Cs2I3Br (C2/m)

This crystal was modelled from KBr2 (C2/m) by replacing 75% of the Br by I in an ordered pattern, then replacing K by Cs.

We optimised the atoms and lattice with plane-wave PBEsol in GPAW, keeping the symmetry. We then ran the hybrid HSE06 (Quantum ESPRESSO), TASK (VASP) and the hybrid DD-RSH-CAM (VASP) on the result.

Computing times, on virtual CPUs of a shared Intel Xeon server
Method | k-points | One run
PBEsol (GPAW) | 6×6×2 | 2 min on 2 CPUs
TASK (VASP) | 6×6×2 | not given
HSE06 (Quantum ESPRESSO) | 4×4×1 | not given
DD-RSH-CAM (VASP) | 4×4×1 | not given
One run is the wall time to compute the 6-atom cell from scratch, at fixed geometry with those k-points, plus any analysis of its bands, orbitals and charges, which differs between methods. One run of DD-RSH-CAM (VASP) leaves out the run for its permittivity.

The cell's proportions changed by 80% as it relaxed. A machine-learned potential finds that this structure, once disturbed, distorts and gains at least 86 meV per atom. The HSE06 k-mesh misses a band edge, which was reached by a step of 0.47 eV along the PBEsol bands. The DD-RSH-CAM k-mesh misses a band edge, which was reached by a step of 0.47 eV along the PBEsol bands. Spin-orbit coupling is left out of the properties listed below, though the crystal holds I. The formation energy's elemental references include the Br2 molecule and the I2 molecule. TASK is a meta-GGA for band gaps, whose exchange depends strongly on the kinetic energy density, with LDA correlation. DD-RSH-CAM is a range-separated dielectric-dependent hybrid on PBE, with full exact exchange at short range and a share 1/ε∞ at long range. Its range is here the published mean, and isn't fitted. By the cell's electronic permittivity in PBEsol, 1/ε∞ is 20.7%.

The crystal is monoclinic, C2/m (No. 12), with a = 12.258 Å, b = 5.602 Å, c = 9.950 Å, β = 117.0°. Its sites are Cs 4i (0.5835, 0, 0.307); Br 2a (0, 0, 0); I 2c (0, 0, 1/2), 4i (0.2437, 0, 0.218).

Property | Method and value
Band gap (eV) | PBEsol gives 1.09, HSE06 gives 1.82, TASK gives 1.53, DD-RSH-CAM gives 2.68
Formation energy (eV/atom) | PBEsol gives −1.236
Volume per atom (Å³) | PBEsol gives 50.73

In PBEsol the gap is indirect; the valence edge is mainly I p; the conduction edge is mainly Br p and I p. PBEsol in the program VASP has no result, as its relaxation didn't settle in 14 steps. Local-orbital LDA in the program SIESTA has no result, as its relaxation didn't settle in 14 steps.